W3Se5S (Cm)

W3Se5S was built from WS2 (R3m) by replacing 83.3% of the S by Se in an ordered pattern.

How was it computed?
We optimised the atoms and lattice with plane-wave r2SCAN+D3(BJ) in VASP, keeping the symmetry. We then ran the hybrid HSE06+D3(BJ) (VASP) on the result.

Computing times, on virtual CPUs of a shared Intel Xeon server
Method | k-points | One run
r2SCAN+D3(BJ) (VASP) | 6×6×5 | 6.9 min on 1 CPU
TASK (VASP) | 6×6×5 | 5.7 min on 1 CPU
HSE06+D3(BJ) (VASP) | 3×3×3 | 6.5 min on 12 CPUs
One run is the wall time to compute the 9-atom cell from scratch, at fixed geometry with those k-points, plus any analysis of its bands, orbitals and charges, which differs between methods.

Spin-orbit coupling is left out of the properties listed below, though the crystal holds W. The formation energy's elemental references include the S8 molecule.

Where are the atoms?
data_W3Se5S
_symmetry_space_group_name_H-M 'Cm'
_symmetry_Int_Tables_number 8
_cell_length_a 5.679
_cell_length_b 9.836
_cell_length_c 6.768
_cell_angle_alpha 90
_cell_angle_beta 106.15
_cell_angle_gamma 90
loop_
_atom_site_label
_atom_site_fract_x
_atom_site_fract_y
_atom_site_fract_z
Se1 0.2486 0 0.7427
Se2 0.25 0.3336 0.7494
Se3 0.42 0.3333 0.2619
S1 0.4124 0 0.2379
W1 0.0065 0 0.005
W2 0.4993 0.1645 0.005

What does the calculation predict?
Property | Method and value
Band gap (eV) | r2SCAN+D3(BJ) gives 1.09, HSE06+D3(BJ) gives 1.48
Formation energy (eV/atom) | r2SCAN+D3(BJ) gives −0.672
Volume per atom (Å³) | r2SCAN+D3(BJ) gives 20.18
Bulk modulus (GPa) | r2SCAN+D3(BJ) gives 54

In r2SCAN+D3(BJ) the gap is indirect; the valence edge is mainly W d; the conduction edge is mainly W d and Se p. The tight-binding model GFN1-xTB disagrees on the volume per atom, giving 18.42 Å³.

What is known of its stability?
At 0 K, rev-vdW-DF2 in the program VASP finds no imaginary vibration at the zone centre, though the machine-learned potential MACE-MPA-0+D3(BJ) finds it unstable, with imaginary vibration in a supercell of 72 atoms (down to 57i cm⁻¹).